Relaxed structures: Ta5CoRu5Pt

Shear strain was applied to Ta5CoRu5Pt between [010] and [001]. The strain is the decrease of the right angle between them, in hundredths of a radian. Indices refer to the conventional cell of the ordered crystal (Imm2). Only the atoms relaxed in the strained cells.

Ta5CoRu5Pt (Imm2), +2.25% shear strain between [010] and [001], relaxed in r2SCAN:
{"group": "Cm", "cell": {"a": 14.294, "b": 4.276, "c": 6.683, "beta": 116.58}, "sites": [["Co", "2a", 0.4951, 0, 0.7782], ["Pt", "2a", 0.0017, 0, 0.519], ["Ru", "2a", 0.0005, 0.5, 0.215], ["Ru", "2a", 0.1676, 0, 0.3986], ["Ru", "2a", 0.1735, 0, 0.9427], ["Ru", "2a", 0.327, 0.5, 0.5953], ["Ru", "2a", 0.3341, 0.5, 0.0658], ["Ta", "2a", 0.0006, 0, 0.9805], ["Ta", "2a", 0.1414, 0.5, 0.6446], ["Ta", "2a", 0.1775, 0.5, 0.1755], ["Ta", "2a", 0.3226, 0, 0.8212], ["Ta", "2a", 0.3583, 0, 0.3635]]}

Ta5CoRu5Pt (Imm2), +2.25% shear strain between [010] and [001], relaxed in PBEsol:
{"group": "Cm", "cell": {"a": 14.223, "b": 4.256, "c": 6.648, "beta": 116.57}, "sites": [["Co", "2a", 0.4943, 0, 0.7764], ["Pt", "2a", 0.0018, 0, 0.5202], ["Ru", "2a", 0.0006, 0.5, 0.2163], ["Ru", "2a", 0.1668, 0, 0.399], ["Ru", "2a", 0.1742, 0, 0.9427], ["Ru", "2a", 0.3264, 0.5, 0.5934], ["Ru", "2a", 0.3352, 0.5, 0.0679], ["Ta", "2a", 0.001, 0, 0.9791], ["Ta", "2a", 0.1418, 0.5, 0.646], ["Ta", "2a", 0.1772, 0.5, 0.1749], ["Ta", "2a", 0.3229, 0, 0.8209], ["Ta", "2a", 0.3579, 0, 0.3632]]}

Ta5CoRu5Pt (Imm2), +4.5% shear strain between [010] and [001], relaxed in r2SCAN:
{"group": "Cm", "cell": {"a": 14.161, "b": 4.276, "c": 6.684, "beta": 115.56}, "sites": [["Co", "2a", 0.4927, 0, 0.7751], ["Pt", "2a", 0.003, 0, 0.5212], ["Ru", "2a", 0.0008, 0.5, 0.2155], ["Ru", "2a", 0.168, 0, 0.3976], ["Ru", "2a", 0.1737, 0, 0.9425], ["Ru", "2a", 0.3266, 0.5, 0.5955], ["Ru", "2a", 0.3348, 0.5, 0.0676], ["Ta", "2a", 0.0008, 0, 0.9801], ["Ta", "2a", 0.1414, 0.5, 0.6436], ["Ta", "2a", 0.1774, 0.5, 0.175], ["Ta", "2a", 0.3229, 0, 0.8217], ["Ta", "2a", 0.358, 0, 0.3646]]}

Ta5CoRu5Pt (Imm2), +4.5% shear strain between [010] and [001], relaxed in PBEsol:
{"group": "Cm", "cell": {"a": 14.091, "b": 4.256, "c": 6.65, "beta": 115.55}, "sites": [["Co", "2a", 0.4924, 0, 0.774], ["Pt", "2a", 0.003, 0, 0.5223], ["Ru", "2a", 0.0009, 0.5, 0.2168], ["Ru", "2a", 0.1672, 0, 0.3976], ["Ru", "2a", 0.1743, 0, 0.9422], ["Ru", "2a", 0.3258, 0.5, 0.5933], ["Ru", "2a", 0.3359, 0.5, 0.07], ["Ta", "2a", 0.001, 0, 0.9787], ["Ta", "2a", 0.1417, 0.5, 0.6448], ["Ta", "2a", 0.1771, 0.5, 0.1745], ["Ta", "2a", 0.3231, 0, 0.8212], ["Ta", "2a", 0.3577, 0, 0.3645]]}

Ta5CoRu5Pt (Imm2), +6.75% shear strain between [010] and [001], relaxed in r2SCAN:
{"group": "Cm", "cell": {"a": 14.03, "b": 4.276, "c": 6.686, "beta": 114.53}, "sites": [["Co", "2a", 0.4911, 0, 0.7729], ["Pt", "2a", 0.0043, 0, 0.5239], ["Ru", "2a", 0.001, 0.5, 0.216], ["Ru", "2a", 0.1682, 0, 0.3959], ["Ru", "2a", 0.1738, 0, 0.9421], ["Ru", "2a", 0.326, 0.5, 0.5954], ["Ru", "2a", 0.3355, 0.5, 0.0694], ["Ta", "2a", 0.0008, 0, 0.9795], ["Ta", "2a", 0.1413, 0.5, 0.6426], ["Ta", "2a", 0.1771, 0.5, 0.1745], ["Ta", "2a", 0.3232, 0, 0.8219], ["Ta", "2a", 0.3577, 0, 0.3658]]}

Ta5CoRu5Pt (Imm2), +6.75% shear strain between [010] and [001], relaxed in PBEsol:
{"group": "Cm", "cell": {"a": 13.96, "b": 4.256, "c": 6.652, "beta": 114.52}, "sites": [["Co", "2a", 0.4914, 0, 0.7727], ["Pt", "2a", 0.0041, 0, 0.5248], ["Ru", "2a", 0.0011, 0.5, 0.2174], ["Ru", "2a", 0.1674, 0, 0.3955], ["Ru", "2a", 0.1742, 0, 0.9413], ["Ru", "2a", 0.3251, 0.5, 0.5931], ["Ru", "2a", 0.3366, 0.5, 0.0721], ["Ta", "2a", 0.0008, 0, 0.9781], ["Ta", "2a", 0.1416, 0.5, 0.6435], ["Ta", "2a", 0.1769, 0.5, 0.174], ["Ta", "2a", 0.3234, 0, 0.8215], ["Ta", "2a", 0.3575, 0, 0.366]]}
